Relaxed structures: NbP

The crystal structure of NbP was changed from I41md to NiAs type, zinc blende or rocksalt. The composition was held, and the atoms and the lattice relaxed within each structure's symmetry.

NbP (F-43m), unstable to distortion according to a learned potential, relaxed in PBE (GPAW):
{"group": "F-43m", "cell": {"a": 5.579}, "sites": [["Nb", "4a", 0, 0, 0], ["P", "4d", 0.25, 0.25, 0.75]]}
